Relaxed structures: Sc4Mn4PbSi3

In Sc4Mn4PbSi3, the spins of the Mn atoms were started parallel, alternating in sign from one plane of Mn to the next, or absent. Indices refer to the conventional cell of the ordered crystal (I4mm). On the tetragonal axes of the simpler crystal in which Si and Pb aren't told apart, (110) is of the type {100} and (101) is of the type {111}. The atoms, the lattice and the sizes of the moments relaxed in each state.

Sc4Mn4PbSi3 (I4mm), spins ferromagnetic, relaxed in PBEsol:
{"group": "I4mm", "cell": {"a": 5.424, "c": 13.505}, "sites": [["Mn", "8c", 0.2438, 0.2438, 0.2445], ["Pb", "2a", 0, 0, 0.8756], ["Sc", "2a", 0, 0, 0.0927], ["Sc", "2a", 0, 0, 0.5846], ["Sc", "4b", 0, 0.5, 0.4191], ["Si", "2a", 0, 0, 0.3599], ["Si", "4b", 0, 0.5, 0.1355]]}

Sc4Mn4PbSi3 (I4mm), spins ferromagnetic, relaxed in HSE06 (doubtful):
{"group": "I4mm", "cell": {"a": 5.635, "c": 14.269}, "sites": [["Mn", "8c", 0.2449, 0.2449, 0.246], ["Pb", "2a", 0, 0, 0.8836], ["Sc", "2a", 0, 0, 0.0854], ["Sc", "2a", 0, 0, 0.5768], ["Sc", "4b", 0, 0.5, 0.4241], ["Si", "2a", 0, 0, 0.3776], ["Si", "4b", 0, 0.5, 0.1221]]}

Sc4Mn4PbSi3 (I4mm), spins alternating (110) planes, relaxed in PBEsol:
{"group": "I4mm", "cell": {"a": 5.372, "c": 13.483}, "sites": [["Mn", "8c", 0.2022, 0.2022, 0.7549], ["Pb", "2a", 0, 0, 0.1528], ["Sc", "2a", 0, 0, 0.4034], ["Sc", "2a", 0, 0, 0.9261], ["Sc", "4b", 0, 0.5, 0.0782], ["Si", "2a", 0, 0, 0.6106], ["Si", "4b", 0, 0.5, 0.3654]]}

Sc4Mn4PbSi3 (started in I4mm), spins alternating (110) planes, relaxed in HSE06:
{"group": "Fmm2", "cell": {"a": 7.978, "b": 7.981, "c": 14.148}, "sites": [["Mn", "8c", 0, 0.2425, 0.2457], ["Mn", "8d", 0.2425, 0, 0.2457], ["Pb", "4a", 0, 0, 0.8776], ["Sc", "4a", 0, 0, 0.0803], ["Sc", "4a", 0, 0, 0.5729], ["Sc", "8b", 0.25, 0.25, 0.4306], ["Si", "4a", 0, 0, 0.3735], ["Si", "8b", 0.25, 0.25, 0.1258]]}

Sc4Mn4PbSi3 (started in I4mm), spins alternating (101) planes, relaxed in PBEsol (doubtful: the cells may differ in a second way, such as a distortion that only some of them made, so their differences needn't come from the stated change):
{"group": "Cm", "cell": {"a": 14.517, "b": 5.39, "c": 5.381, "beta": 111.75}, "sites": [["Mn", "4b", 0.2547, 0.2601, 0.4459], ["Mn", "4b", 0.2547, 0.2601, 0.0636], ["Pb", "2a", 0.1428, 0, 0.6429], ["Sc", "2a", 0.073, 0, 0.0731], ["Sc", "2a", 0.0881, 0.5, 0.5879], ["Sc", "2a", 0.408, 0, 0.9078], ["Sc", "2a", 0.4197, 0.5, 0.4197], ["Si", "2a", 0.1202, 0.5, 0.1203], ["Si", "2a", 0.3487, 0.5, 0.8487], ["Si", "2a", 0.3807, 0, 0.3808]]}

Sc4Mn4PbSi3 (I4mm), no spin, relaxed in PBEsol:
{"group": "I4mm", "cell": {"a": 5.372, "c": 13.48}, "sites": [["Mn", "8c", 0.2023, 0.2023, 0.2451], ["Pb", "2a", 0, 0, 0.8472], ["Sc", "2a", 0, 0, 0.0739], ["Sc", "2a", 0, 0, 0.5965], ["Sc", "4b", 0, 0.5, 0.4217], ["Si", "2a", 0, 0, 0.3894], ["Si", "4b", 0, 0.5, 0.1346]]}

Sc4Mn4PbSi3 (I4mm), no spin, relaxed in HSE06:
{"group": "I4mm", "cell": {"a": 5.415, "c": 13.492}, "sites": [["Mn", "8c", 0.1984, 0.1984, 0.245], ["Pb", "2a", 0, 0, 0.8441], ["Sc", "2a", 0, 0, 0.0771], ["Sc", "2a", 0, 0, 0.5974], ["Sc", "4b", 0, 0.5, 0.4198], ["Si", "2a", 0, 0, 0.3912], ["Si", "4b", 0, 0.5, 0.1353]]}
